Relaxed structures: Fe3Pd4Ni

Superlattices of Fe3Pd4Ni and Fe3Pt4Ni were built with (001) interfaces. Each has n planes of Pd and then n of Pt, and n was varied. Each stands free: its atoms and lattice relaxed, so the two kinds of layer share one in-plane lattice. The two pure crystals are given unstrained, in the same structure.

Fe3Pd4Ni (I4/mmm), spin-polarized, relaxed in rVV10:
{"group": "I4/mmm", "cell": {"a": 3.861, "c": 14.998}, "sites": [["Fe", "2a", 0, 0, 0], ["Fe", "4e", 0, 0, 0.2505], ["Ni", "2b", 0, 0, 0.5], ["Pd", "8g", 0, 0.5, 0.1244]]}

Fe3Pd4Ni (I4/mmm), spin-polarized, relaxed in r2SCAN:
{"group": "I4/mmm", "cell": {"a": 3.825, "c": 14.76}, "sites": [["Fe", "2a", 0, 0, 0], ["Fe", "4e", 0, 0, 0.2499], ["Ni", "2b", 0, 0, 0.5], ["Pd", "8g", 0, 0.5, 0.1233]]}

Fe3Pd2Pt2Ni (I4mm), 1 + 1 superlattice, spin-polarized, relaxed in rVV10:
{"group": "I4mm", "cell": {"a": 3.88, "c": 14.975}, "sites": [["Fe", "2a", 0, 0, 0.251], ["Fe", "2a", 0, 0, 0.7495], ["Fe", "2a", 0, 0, 0.9996], ["Ni", "2a", 0, 0, 0.5001], ["Pd", "4b", 0, 0.5, 0.3757], ["Pt", "4b", 0, 0.5, 0.1242]]}

Fe3Pd2Pt2Ni (I4mm), 1 + 1 superlattice, spin-polarized, relaxed in r2SCAN:
{"group": "I4mm", "cell": {"a": 3.842, "c": 14.757}, "sites": [["Fe", "2a", 0, 0, 0.2503], ["Fe", "2a", 0, 0, 0.7499], ["Fe", "2a", 0, 0, 0.9999], ["Ni", "2a", 0, 0, 0.5004], ["Pd", "4b", 0, 0.5, 0.3769], ["Pt", "4b", 0, 0.5, 0.1229]]}

Fe3Pd2Pt2Ni (P4/nmm), 2 + 2 superlattice, spin-polarized, relaxed in rVV10:
{"group": "P4/nmm", "origin": 2, "cell": {"a": 3.877, "c": 14.994}, "sites": [["Fe", "2c", 0.25, 0.25, 0.2509], ["Fe", "2c", 0.25, 0.25, 0.5006], ["Fe", "2c", 0.25, 0.25, 0.9992], ["Ni", "2c", 0.25, 0.25, 0.7496], ["Pd", "4f", 0.25, 0.75, 0.3751], ["Pt", "4f", 0.25, 0.75, 0.1265]]}

Fe3Pd2Pt2Ni (P4/nmm), 2 + 2 superlattice, spin-polarized, relaxed in r2SCAN:
{"group": "P4/nmm", "origin": 2, "cell": {"a": 3.844, "c": 14.744}, "sites": [["Fe", "2c", 0.25, 0.25, 0.2505], ["Fe", "2c", 0.25, 0.25, 0.5], ["Fe", "2c", 0.25, 0.25, 0.9996], ["Ni", "2c", 0.25, 0.25, 0.7498], ["Pd", "4f", 0.25, 0.75, 0.374], ["Pt", "4f", 0.25, 0.75, 0.1279]]}

Fe3Pt4Ni (I4/mmm), spin-polarized, relaxed in rVV10:
{"group": "I4/mmm", "cell": {"a": 3.894, "c": 14.979}, "sites": [["Fe", "2a", 0, 0, 0], ["Fe", "4e", 0, 0, 0.251], ["Ni", "2b", 0, 0, 0.5], ["Pt", "8g", 0, 0.5, 0.1242]]}

Fe3Pt4Ni (I4/mmm), spin-polarized, relaxed in r2SCAN:
{"group": "I4/mmm", "cell": {"a": 3.856, "c": 14.774}, "sites": [["Fe", "2a", 0, 0, 0], ["Fe", "4e", 0, 0, 0.2504], ["Ni", "2b", 0, 0, 0.5], ["Pt", "8g", 0, 0.5, 0.123]]}
